Relaxed structures: KLiS2

In KLiS2, every S atom was replaced by O or Se. Each began in the structure of KLiS2, and the atoms and the lattice relaxed within its symmetry.

KLiSe2 (P63/mmc), held on the lattice of KLiS2, relaxed in PBEsol (VASP):
{"group": "P6_3/mmc", "cell": {"a": 4.744, "c": 9.265}, "sites": [["K", "2c", "1/3", "2/3", 0.25], ["Li", "2a", 0, 0, 0], ["Se", "4f", "1/3", "2/3", 0.6175]]}
